Relaxed structures: SiO2

In SiO2, one Si atom in 8 (site 2 of 2) was replaced by V or Re. All runs used one cell of 24 atoms, in which the atoms and the lattice relaxed.

V substituting for Si (site 2 of 2) in SiO2 (C2/c), 1 in 8, spin-polarized, relaxed in HSE06:
24
Lattice="3.5465 0.0589 -6.3046 -7.2755 -0.0132 -0.0406 -3.6263 6.2403 -0.0723" pbc="T T T"
O -1.971 3.189 -6.296
O -1.847 0.549 -6.244
Si -5.522 5.173 -6.239
O 0.231 4.673 -6.028
Si -2.729 1.848 -5.846
O 0.923 1.794 -5.223
O -4.687 4.662 -4.961
O -2.918 1.868 -4.235
Si 0.757 1.804 -3.615
O -2.051 4.661 -3.634
V -3.771 5.056 -3.521
O -0.227 0.573 -3.204
O -7.169 3.178 -3.182
O -7.024 5.797 -3.11
Si -3.54 1.168 -2.916
O -5.109 1.562 -2.89
Si -7.97 4.513 -2.806
O -4.386 4.26 -2.077
O -2.762 1.64 -1.571
O -8.387 4.497 -1.25
Si -4.72 4.427 -0.499
Si -1.946 1.142 -0.258
O -7.693 1.66 -0.312
O -5.61 5.762 -0.265

V substituting for Si (site 2 of 2) in SiO2 (C2/c), 1 in 8, spin-polarized, relaxed in PBEsol:
24
Lattice="3.5261 0.0687 -6.293 -7.2676 -0.0224 -0.0597 -3.6146 6.2356 -0.0871" pbc="T T T"
O -1.984 3.192 -6.306
O -1.814 0.555 -6.198
Si -5.529 5.168 -6.242
O 0.2 4.707 -6
Si -2.739 1.849 -5.846
O 0.932 1.808 -5.213
O -4.691 4.602 -4.979
O -2.961 1.918 -4.233
O -2.025 4.711 -3.691
Si 0.74 1.791 -3.601
V -3.763 5.04 -3.552
O -0.278 0.568 -3.207
O -7.164 3.173 -3.198
O -6.967 5.797 -3.129
Si -3.549 1.178 -2.91
O -5.138 1.516 -2.851
Si -7.952 4.527 -2.843
O -4.344 4.213 -2.102
O -2.767 1.681 -1.572
O -8.4 4.484 -1.288
Si -4.712 4.423 -0.526
O -7.662 1.62 -0.37
Si -1.94 1.139 -0.275
O -5.639 5.747 -0.323

V substituting for Si (site 2 of 2) in SiO2 (C2/c), 1 in 8, spin-polarized, relaxed in r2SCAN:
24
Lattice="3.4999 0.0709 -6.2822 -7.2225 -0.0215 -0.0644 -3.5929 6.2164 -0.0922" pbc="T T T"
O -1.973 3.186 -6.293
O -1.807 0.557 -6.178
Si -5.491 5.158 -6.246
O 0.199 4.702 -5.993
Si -2.725 1.849 -5.835
O 0.924 1.798 -5.199
O -4.647 4.581 -5.001
O -2.956 1.915 -4.229
O -2.006 4.697 -3.695
Si 0.725 1.781 -3.594
V -3.753 5.018 -3.551
O -0.305 0.572 -3.22
O -7.114 3.165 -3.197
O -6.917 5.783 -3.133
Si -3.527 1.176 -2.907
O -5.115 1.494 -2.853
Si -7.899 4.516 -2.855
O -4.316 4.206 -2.088
O -2.756 1.674 -1.568
O -8.354 4.49 -1.309
Si -4.683 4.411 -0.519
O -7.615 1.615 -0.369
Si -1.933 1.139 -0.274
O -5.602 5.734 -0.331

Re substituting for Si (site 2 of 2) in SiO2 (C2/c), 1 in 8, spin-polarized, relaxed in HSE06:
24
Lattice="3.7204 -0.0489 -6.3586 -7.4053 -0.0544 0.0857 -3.6538 6.1444 0.1168" pbc="T T T"
O -1.83 0.327 -6.17
O 0.33 4.398 -6.093
Si -5.551 4.86 -6.129
Si -2.655 1.65 -5.72
O 0.937 1.621 -5.128
O -4.704 4.211 -4.888
O -2.663 1.742 -4.099
O -1.888 4.614 -3.736
Si 0.938 1.741 -3.508
Re -3.724 4.85 -3.449
O -7.23 3.031 -2.969
O -4.952 1.722 -2.857
O -7.104 5.678 -2.85
O 0.217 0.445 -2.841
Si -3.45 1.141 -2.815
Si -8.039 4.375 -2.64
O -4.783 4.443 -1.973
O -2.726 1.603 -1.442
O -8.595 4.369 -1.124
Si -4.877 4.354 -0.37
Si -2.008 1.107 -0.073
O -7.881 1.564 0.068
O -5.643 3.006 0.061
O -5.747 5.639 0.094

Re substituting for Si (site 2 of 2) in SiO2 (C2/c), 1 in 8, spin-polarized, relaxed in r2SCAN:
24
Lattice="3.6933 -0.0505 -6.3453 -7.3593 -0.0625 0.0809 -3.6241 6.1205 0.1201" pbc="T T T"
O -1.799 0.315 -6.144
O 0.318 4.391 -6.06
Si -5.511 4.826 -6.119
Si -2.634 1.634 -5.697
O 0.888 1.591 -5.105
O -4.654 4.142 -4.898
O -2.62 1.765 -4.077
O -1.833 4.67 -3.772
Si 0.91 1.713 -3.485
Re -3.682 4.813 -3.46
O -7.189 3.01 -2.961
O -4.93 1.678 -2.853
O 0.178 0.43 -2.792
Si -3.412 1.148 -2.802
O -6.996 5.657 -2.832
Si -7.967 4.373 -2.649
O -4.734 4.373 -1.986
O -2.717 1.642 -1.426
O -8.554 4.351 -1.145
Si -4.849 4.333 -0.381
Si -2.016 1.101 -0.065
O -5.616 2.988 0.047
O -5.748 5.609 0.047
O -7.839 1.531 0.097
